Tetragonal CaLa2O2 from first principles

The starting structure is a calculated one from the Alexandria database (agm002938474).

How was it computed?
We optimised the atoms and lattice with plane-wave r2SCAN in our DFT code, keeping the symmetry. We then ran the hybrid HSE06 (our DFT code) on the result. For comparison we relaxed it with PBEsol (our DFT code) and the machine-learned potential MACE-MPA-0.

Computing times, on virtual CPUs of a shared AMD EPYC server
Method | k-points | One run
r2SCAN (our DFT code) | 9×9×9 | 48 s on 1 CPU
r2SCAN (VASP) | 9×9×9 | not given
PBEsol (our DFT code) | 9×9×9 | 33 s on 1 CPU
SCAN+rVV10 (VASP) | 9×9×9 | not given
r2SCAN (our DFT code, second run) | 9×9×9 | 26 s on 1 CPU
HSE06 (our DFT code) | 9×9×9 | 66 s on 8 CPUs
HSE12 (our DFT code) | 9×9×9 | 85 s on 8 CPUs
MACE-MPA-0 | n/a | under 1 s on 1 CPU
One run is the wall time to compute the 5-atom cell from scratch, at fixed geometry with those k-points, plus any analysis of its bands, orbitals and charges, which differs between methods.

HSE06 tends to make a metal's bands too wide and its moments too large, so a GGA is often nearer to measurement. The density of states is a broadened average over interpolated bands, and can be 20% or more from the value at the Fermi level itself.

Where are the atoms?
The crystal is tetragonal (I4/mmm). Its primitive cell in fractional coordinates:
a, b, c = 4.131, 4.131, 9.612 Å; α, β, γ = 102.41°, 77.59°, 90°
O 0.75 0.75 0.5
O 0.25 0.25 0.5
Ca 0 0 0
La 0.3142 0.6858 0.3715
La 0.6858 0.3142 0.6285

What does the calculation predict?
Property | r2SCAN | HSE06 | PBEsol | MACE-MPA-0
Formation energy (eV/atom) | −2.422 | n/a | −2.246 | −2.350
Volume per atom (Å³) | 31.26 | n/a | 29.87 | 28.87
Bulk modulus (GPa) | n/a | n/a | 30 | 37
Density of states at E_F (states/eV per atom) | 0.82 | 0.59 | 1.05 | n/a
Shear modulus (GPa) | n/a | n/a | 16 | 18
Debye temperature from elasticity (K) | n/a | n/a | 216 | 227
Highest phonon at Γ (cm⁻¹) | n/a | n/a | 393 | 348

It has no band gap in r2SCAN. It has none in HSE06 or HSE12 either.

What is known of its stability?
At 0 K, PBEsol finds no imaginary vibration at the zone centre, though MACE-MPA-0 finds it unstable, with imaginary vibration in a supercell of 20 atoms (down to 48i cm⁻¹).